Relaxed structures: RuSi

The amount of Ir in RuSi was varied, by putting it in place of one Ru atom in cells of 32, 16 and 8 atoms. In each cell the atoms and the lattice relaxed.

Ir substituting for Ru in RuSi (P213), 6.25% Ir, spin-polarized, relaxed in r2SCAN:
{"group": "R3", "cell": {"a": 13.318, "c": 8.163}, "sites": [["Ir", "3a", 0, 0, 0.3783], ["Ru", "9b", 0.0429, 0.2072, 0.2055], ["Ru", "9b", 0.0436, 0.7071, 0.2072], ["Ru", "9b", 0.1266, 0.0032, 0.8734], ["Ru", "9b", 0.1638, 0.4578, 0.2072], ["Ru", "9b", 0.1664, 0.8329, 0.7128], ["Si", "3a", 0, 0, 0.0848], ["Si", "9b", 0.0244, 0.8862, 0.6398], ["Si", "9b", 0.025, 0.3867, 0.6371], ["Si", "9b", 0.0294, 0.8085, 0.9712], ["Si", "9b", 0.1661, 0.3336, 0.4206], ["Si", "9b", 0.1909, 0.7227, 0.9708]]}

Ir substituting for Ru in RuSi (P213), 6.25% Ir, spin-polarized, relaxed in PBEsol:
{"group": "R3", "cell": {"a": 13.273, "c": 8.137}, "sites": [["Ir", "3a", 0, 0, 0.8804], ["Ru", "9b", 0.0433, 0.2065, 0.7049], ["Ru", "9b", 0.0439, 0.7068, 0.707], ["Ru", "9b", 0.127, 0.004, 0.3729], ["Ru", "9b", 0.1628, 0.4571, 0.707], ["Ru", "9b", 0.1664, 0.833, 0.2138], ["Si", "3a", 0, 0, 0.5857], ["Si", "9b", 0.0001, 0.4993, 0.5878], ["Si", "9b", 0.024, 0.8862, 0.1394], ["Si", "9b", 0.0245, 0.3865, 0.1368], ["Si", "9b", 0.0296, 0.8089, 0.471], ["Si", "9b", 0.1906, 0.7224, 0.4708]]}

Ir substituting for Ru in RuSi (P213), 12.5% Ir, spin-polarized, relaxed in r2SCAN:
{"group": "R3", "cell": {"a": 6.661, "c": 16.356}, "sites": [["Ir", "3a", 0, 0, 0.4386], ["Ru", "3a", 0, 0, 0.9399], ["Ru", "9b", 0.085, 0.4128, 0.8533], ["Ru", "9b", 0.0867, 0.4149, 0.3533], ["Si", "3a", 0, 0, 0.2919], ["Si", "3a", 0, 0, 0.7938], ["Si", "9b", 0.0483, 0.7779, 0.0687], ["Si", "9b", 0.049, 0.7724, 0.57]]}

Ir substituting for Ru in RuSi (P213), 12.5% Ir, spin-polarized, relaxed in PBEsol:
{"group": "R3", "cell": {"a": 6.638, "c": 16.298}, "sites": [["Ir", "3a", 0, 0, 0.44], ["Ru", "3a", 0, 0, 0.9409], ["Ru", "9b", 0.0859, 0.4118, 0.8528], ["Ru", "9b", 0.0884, 0.4122, 0.353], ["Si", "3a", 0, 0, 0.2924], ["Si", "3a", 0, 0, 0.7942], ["Si", "9b", 0.0466, 0.7766, 0.0684], ["Si", "9b", 0.0484, 0.7722, 0.5699]]}

Ir substituting for Ru in RuSi (P213), 25% Ir, spin-polarized, relaxed in r2SCAN:
{"group": "R3", "cell": {"a": 6.676, "c": 8.189}, "sites": [["Ir", "3a", 0, 0, 0.1217], ["Ru", "9b", 0.0839, 0.6719, 0.2938], ["Si", "3a", 0, 0, 0.4165], ["Si", "9b", 0.0471, 0.2728, 0.8601]]}

Ir substituting for Ru in RuSi (P213), 25% Ir, spin-polarized, relaxed in PBEsol (doubtful):
{"group": "R3", "cell": {"a": 6.642, "c": 8.174}, "sites": [["Ir", "3a", 0, 0, 0.1189], ["Ru", "9b", 0.0864, 0.676, 0.2949], ["Si", "3a", 0, 0, 0.4154], ["Si", "9b", 0.0457, 0.2719, 0.8604]]}
